Cd3PbS3Se (P3m1)

This crystal was modelled from Cd3HgS3Se (P3m1; itself made from CdS by substitution) by replacing Hg by Pb.

Method
GPAW relaxed the cell in PBEsol, with GPAW's PBE PAW data sets, plane waves to 550 eV, Gaussian smearing of 0.02 eV. That geometry also served for the hybrid HSE06 (VASP). A copy was also relaxed with the machine-learned potential PET-MAD-S 1.6.

Computing times, on virtual CPUs of a shared server
Method | k-points | One run
PBEsol (GPAW) | 8×8×2 | 88 s on 2 CPUs
r2SCAN (GPAW) | 8×8×2 | 8.1 min on 8 CPUs
HSE06 (VASP) | 4×4×1 | not given
PET-MAD-S 1.6 | n/a | under 1 s on 1 CPU
One run is the wall time to compute the 8-atom cell from scratch, at fixed geometry with those k-points, plus any analysis of its bands, orbitals and charges, which differs between methods.

A machine-learned potential finds that this structure, once disturbed, distorts and gains at least 28 meV per atom. Spin-orbit coupling is left out of the properties listed below, though the crystal holds Pb. The formation energy's elemental references include the S8 molecule.

Structure
data_Cd3PbS3Se
_symmetry_space_group_name_H-M 'P3m1'
_symmetry_Int_Tables_number 156
_cell_length_a 4.204
_cell_length_b 4.204
_cell_length_c 14.445
_cell_angle_alpha 90
_cell_angle_beta 90
_cell_angle_gamma 120
loop_
_atom_site_label
_atom_site_fract_x
_atom_site_fract_y
_atom_site_fract_z
S1 0 0 0.8444
S2 0.3333 0.6667 0.0704
S3 0 0 0.2968
Se1 0.3333 0.6667 0.5393
Cd1 0 0 0.0211
Cd2 0.3333 0.6667 0.2475
Cd3 0 0 0.4728
Pb1 0.3333 0.6667 0.7536

Properties
Property | Method and value
Band gap (eV) | PBEsol gives 1.03, HSE06 gives 2.01
Formation energy (eV/atom) | PBEsol gives −0.525, PET-MAD-S 1.6 gives −0.713
Volume per atom (Å³) | PBEsol gives 27.63, PET-MAD-S 1.6 gives 28.43
Harmonic-mean electron mass (m_e) | PBEsol gives 0.264

In PBEsol the gap is direct; the valence edge is mainly Se p. In ABINIT, PBEsol gives a band gap of 0.71 eV and a harmonic-mean electron mass of 2.993 m_e.

Stability
At 0 K, local-orbital PBE in the program CP2K finds a vibration that is very soft or unstable.